Relaxed structures: TiAlN2

In TiAlN2, every N atom was replaced by P, As or Sb. Each began in the structure of TiAlN2, and the atoms and the lattice relaxed within its symmetry.

TiAlN2 (P-4m2), relaxed in PBE (VASP):
{"group": "P-4m2", "cell": {"a": 3.194, "c": 4.518}, "sites": [["Al", "1c", 0.5, 0.5, 0.5], ["N", "2g", 0, 0.5, 0.2604], ["Ti", "1a", 0, 0, 0]]}

TiAlN2 (P-4m2), relaxed in WC (Quantum ESPRESSO):
{"group": "P-4m2", "cell": {"a": 3.174, "c": 4.492}, "sites": [["Al", "1c", 0.5, 0.5, 0.5], ["N", "2g", 0, 0.5, 0.2592], ["Ti", "1a", 0, 0, 0]]}

TiAlSb2 (P-4m2), spin-polarized, relaxed in WC (Quantum ESPRESSO):
{"group": "P-4m2", "cell": {"a": 4.309, "c": 6.424}, "sites": [["Al", "1c", 0.5, 0.5, 0.5], ["Sb", "2g", 0, 0.5, 0.2532], ["Ti", "1a", 0, 0, 0]]}
